Relaxed structures: GeSb2Se4

A second layer was laid on a sheet of GeSb2Se4, in different stackings. The atoms and the in-plane lattice relaxed, and the threefold axis kept the layers from sliding.

A sheet of GeSb2Se4, relaxed in r2SCAN+rVV10 (VASP):
7
Lattice="3.9643 0 0 -1.9821 3.4331 0 0 0 23.4127" pbc="T T F"
Se 0 0 6.471
Sb 1.982 1.144 8.039
Se 0 2.289 9.952
Sb 0 0 11.857
Se 1.982 1.144 13.456
Ge 0 2.289 15.71
Se 0 0 16.975

A sheet of GeSb2Se4, two layers, parallel, Se over Ge, relaxed in r2SCAN+rVV10 (VASP):
14
Lattice="3.9719 0 0 -1.9859 3.4397 0 0 0 37.068" pbc="T T F"
Se 1.986 1.147 6.554
Sb 0 2.293 8.113
Se 0 0 10.026
Sb 1.986 1.147 11.916
Se 0 2.293 13.511
Ge 0 0 15.727
Se 1.986 1.147 16.994
Se 0 0 20.07
Sb 1.986 1.147 21.637
Se 0 2.293 23.552
Sb 0 0 25.445
Se 1.986 1.147 27.042
Ge 0 2.293 29.289
Se 0 0 30.549

A sheet of GeSb2Se4, two layers, parallel, Se over Se, relaxed in r2SCAN+rVV10 (VASP):
14
Lattice="3.9682 0 0 -1.9841 3.4366 0 0 0 37.768" pbc="T T F"
Se 1.984 1.146 6.579
Sb 0 2.291 8.141
Se 0 0 10.055
Sb 1.984 1.146 11.948
Se 0 2.291 13.544
Ge 0 0 15.774
Se 1.984 1.146 17.039
Se 1.984 1.146 20.728
Sb 0 2.291 22.298
Se 0 0 24.217
Sb 1.984 1.146 26.111
Se 0 2.291 27.71
Ge 0 0 29.958
Se 1.984 1.146 31.221

A sheet of GeSb2Se4, two layers, parallel, Se over a deeper Se, relaxed in r2SCAN+rVV10 (VASP):
14
Lattice="3.9765 0 0 -1.9882 3.4437 0 0 0 37.068" pbc="T T F"
Se 1.988 1.148 6.677
Sb 0 2.296 8.232
Se 0 0 10.145
Sb 1.988 1.148 12.031
Se 0 2.296 13.625
Ge 0 0 15.84
Se 1.988 1.148 17.104
Se 0 2.296 19.963
Sb 0 0 21.53
Se 1.988 1.148 23.44
Sb 0 2.296 25.331
Se 0 0 26.922
Ge 1.988 1.148 29.162
Se 0 2.296 30.419

A sheet of GeSb2Se4, two layers, turned 180°, Se over Ge, relaxed in r2SCAN+rVV10 (VASP):
14
Lattice="3.9752 0 0 -1.9876 3.4426 0 0 0 37.068" pbc="T T F"
Se 1.988 1.148 6.639
Sb 0 2.295 8.196
Se 0 0 10.108
Sb 1.988 1.148 11.996
Se 0 2.295 13.59
Ge 0 0 15.801
Se 1.988 1.148 17.065
Se 0 0 19.999
Sb 0 2.295 21.566
Se 1.988 1.148 23.48
Sb 0 0 25.369
Se 0 2.295 26.964
Ge 1.988 1.148 29.195
Se 0 0 30.454
